Relaxed structures: In4Ga2P3As3

One point defect at a time was put into In4Ga2P3As3: In-on-P antisite (site 2 of 3); As-on-Ga antisite (next to 1 As and 3 P); In vacancy (site 4 of 4). The perfect cell has 24 atoms. Its lattice was held, and the atoms relaxed.

In4Ga2P3As3 (P1), relaxed in PBE (VASP):
24
Lattice="2.42 -4.1901 -6.8389 2.42 4.1901 -6.8389 8.4897 -2.095 6.8459" pbc="T T T"
As 3.742 -2.095 -10.207
As 7.305 0 -10.141
Ga 6.112 -2.095 -9.342
P 6.077 -2.095 -6.94
As 2.433 -0.001 -6.844
In 8.467 -2.095 -6.011
In 4.92 0 -5.99
As 1.322 -2.095 -3.368
P 8.338 -2.096 -3.379
P 8.338 2.095 -3.379
As 4.885 0 -3.302
In 10.817 -2.094 -2.606
Ga 7.282 -4.19 -2.528
Ga 3.692 -2.095 -2.503
Ga 7.282 0 -2.528
P 7.259 -4.19 -0.095
P 3.657 -2.095 -0.102
P 7.259 0 -0.095
As 0.013 -0.001 -0.005
In 6.047 -2.095 0.828
In 2.5 0 0.849
In 9.637 -4.191 0.86
In 9.637 0 0.86
In 8.397 -2.094 4.233

A neutral In-on-P antisite (site 2 of 3) in In4Ga2P3As3 (P1), 24-atom cell, relaxed in PBE (VASP):
24
Lattice="2.42 -4.1901 -6.8389 2.42 4.1901 -6.8389 8.4897 -2.095 6.8459" pbc="T T T"
As 7.217 -0.065 -10.126
P 6.045 -2.108 -6.978
As 2.491 -0.001 -6.859
As 2.438 4.177 -6.828
In 8.456 -2.107 -6.153
In 4.949 -0.009 -5.96
As 1.423 -2.015 -3.389
As 1.281 2.081 -3.379
P 8.354 2.101 -3.38
In 8.309 -2.107 -3.308
As 4.885 0.033 -3.285
In 10.977 -2.011 -2.63
Ga 7.137 -4.366 -2.496
Ga 3.745 -2.076 -2.494
Ga 7.203 0.194 -2.467
Ga 3.587 2.051 -2.53
P 7.277 -4.187 -0.092
P 3.654 -2.1 -0.097
P 7.286 -0.019 -0.084
In 9.676 -4.179 0.84
In 6.026 -2.103 0.819
In 2.505 -0.008 0.867
In 9.673 -0.027 0.858
In 8.402 -2.101 4.26

A neutral As-on-Ga antisite (next to 1 As and 3 P) in In4Ga2P3As3 (P1), 24-atom cell, relaxed in PBE (VASP):
24
Lattice="2.42 -4.1901 -6.8389 2.42 4.1901 -6.8389 8.4897 -2.095 6.8459" pbc="T T T"
As 3.716 -2.095 -10.192
As 7.26 -0.004 -10.121
Ga 6.085 -2.12 -9.322
P 6.054 -2.09 -6.926
As 2.424 4.175 -6.842
In 8.447 -2.091 -6.021
In 4.891 0.002 -5.979
As 1.368 -2.1 -3.387
P 8.38 -1.955 -3.421
P 8.393 1.953 -3.421
As 4.894 0.009 -3.293
In 10.835 -2.06 -2.612
As 7.338 -4.196 -2.546
Ga 3.705 -2.066 -2.481
Ga 7.293 0.005 -2.531
P 7.238 -4.19 -0.069
P 3.643 -2.099 -0.086
P 7.245 0.003 -0.093
As 10.902 -2.082 -0.006
In 9.648 -4.192 0.841
In 6.032 -2.096 0.82
In 2.494 0 0.856
In 9.619 0 0.877
In 8.424 -2.135 4.231

A neutral In vacancy (site 4 of 4) in In4Ga2P3As3 (P1), 24-atom cell, spin-polarized, relaxed in PBE (VASP):
23
Lattice="2.42 -4.1901 -6.8389 2.42 4.1901 -6.8389 8.4897 -2.095 6.8459" pbc="T T T"
As 7.226 -0.006 -10.177
Ga 6.084 -2.095 -9.3
P 5.922 -2.25 -6.928
P 9.661 -0.032 -6.942
As 2.417 0.003 -6.827
As 2.951 -4.171 -6.663
In 8.338 -2.121 -6.056
In 4.974 -0.001 -6.078
As 1.31 -2.073 -3.391
P 8.306 -2.097 -3.399
As 4.847 0.005 -3.353
As 1.303 2.083 -3.399
P 8.351 2.097 -3.348
Ga 7.222 -4.192 -2.556
In 10.798 -2.09 -2.614
Ga 3.686 -2.092 -2.458
Ga 7.241 0.003 -2.536
P 3.59 -1.979 -0.076
P 7.278 0.023 -0.101
In 9.69 -4.321 0.785
In 6.024 -2.082 0.822
In 9.715 0.146 0.784
In 8.405 -2.088 4.395
